Relaxed structures: Co6Fe3Al2In

A uniaxial stress strained Co6Fe3Al2In along [100]. Positive strain is tensile. Indices refer to the conventional cell of the ordered crystal (Immm). On the cubic axes of the simpler crystal in which In and Al aren't told apart, [100] is of the type <110>. The atoms and the rest of the lattice relaxed, so that the only stress is the imposed one.

Co6Fe3Al2In (Immm), -0.75% uniaxial strain along [100], spin-polarized, relaxed in PBEsol:
{"group": "Immm", "cell": {"a": 4.0, "b": 5.778, "c": 12.092}, "sites": [["Al", "4j", 0, 0.5, 0.3319], ["Co", "4h", 0, 0.2672, 0.5], ["Co", "8l", 0, 0.2423, 0.1712], ["Fe", "2a", 0, 0, 0], ["Fe", "4i", 0, 0, 0.3326], ["In", "2d", 0, 0.5, 0]]}

Co6Fe3Al2In (Immm), -0.75% uniaxial strain along [100], spin-polarized, relaxed in r2SCAN:
{"group": "Immm", "cell": {"a": 4.029, "b": 5.806, "c": 12.183}, "sites": [["Al", "4j", 0, 0.5, 0.3323], ["Co", "4h", 0, 0.266, 0.5], ["Co", "8l", 0, 0.2429, 0.171], ["Fe", "2a", 0, 0, 0], ["Fe", "4i", 0, 0, 0.332], ["In", "2d", 0, 0.5, 0]]}

Co6Fe3Al2In (Immm), -1.5% uniaxial strain along [100], spin-polarized, relaxed in PBEsol:
{"group": "Immm", "cell": {"a": 3.969, "b": 5.81, "c": 12.083}, "sites": [["Al", "4j", 0, 0.5, 0.3318], ["Co", "4h", 0, 0.2679, 0.5], ["Co", "8l", 0, 0.2424, 0.1711], ["Fe", "2a", 0, 0, 0], ["Fe", "4i", 0, 0, 0.3325], ["In", "2d", 0, 0.5, 0]]}

Co6Fe3Al2In (Immm), -1.5% uniaxial strain along [100], spin-polarized, relaxed in r2SCAN:
{"group": "Immm", "cell": {"a": 3.999, "b": 5.834, "c": 12.177}, "sites": [["Al", "4j", 0, 0.5, 0.3322], ["Co", "4h", 0, 0.2666, 0.5], ["Co", "8l", 0, 0.2431, 0.1709], ["Fe", "2a", 0, 0, 0], ["Fe", "4i", 0, 0, 0.3318], ["In", "2d", 0, 0.5, 0]]}

Co6Fe3Al2In (Immm), -2.25% uniaxial strain along [100], spin-polarized, relaxed in PBEsol:
{"group": "Immm", "cell": {"a": 3.939, "b": 5.844, "c": 12.072}, "sites": [["Al", "4j", 0, 0.5, 0.3317], ["Co", "4h", 0, 0.2685, 0.5], ["Co", "8l", 0, 0.2425, 0.171], ["Fe", "2a", 0, 0, 0], ["Fe", "4i", 0, 0, 0.3323], ["In", "2d", 0, 0.5, 0]]}

Co6Fe3Al2In (Immm), -2.25% uniaxial strain along [100], spin-polarized, relaxed in r2SCAN:
{"group": "Immm", "cell": {"a": 3.968, "b": 5.864, "c": 12.171}, "sites": [["Al", "4j", 0, 0.5, 0.3322], ["Co", "4h", 0, 0.2672, 0.5], ["Co", "8l", 0, 0.2432, 0.1709], ["Fe", "2a", 0, 0, 0], ["Fe", "4i", 0, 0, 0.3317], ["In", "2d", 0, 0.5, 0]]}

Co6Fe3Al2In (Immm), -2.25% uniaxial strain along [100], other dimensions held, spin-polarized, relaxed in PBEsol:
{"group": "Immm", "cell": {"a": 3.939, "b": 5.749, "c": 12.099}, "sites": [["Al", "4j", 0, 0.5, 0.332], ["Co", "4h", 0, 0.2679, 0.5], ["Co", "8l", 0, 0.2431, 0.1711], ["Fe", "2a", 0, 0, 0], ["Fe", "4i", 0, 0, 0.3325], ["In", "2d", 0, 0.5, 0]]}

Co6Fe3Al2In (Immm), -2.25% uniaxial strain along [100], other dimensions held, spin-polarized, relaxed in r2SCAN:
{"group": "Immm", "cell": {"a": 3.968, "b": 5.78, "c": 12.19}, "sites": [["Al", "4j", 0, 0.5, 0.3323], ["Co", "4h", 0, 0.2667, 0.5], ["Co", "8l", 0, 0.2435, 0.171], ["Fe", "2a", 0, 0, 0], ["Fe", "4i", 0, 0, 0.3319], ["In", "2d", 0, 0.5, 0]]}
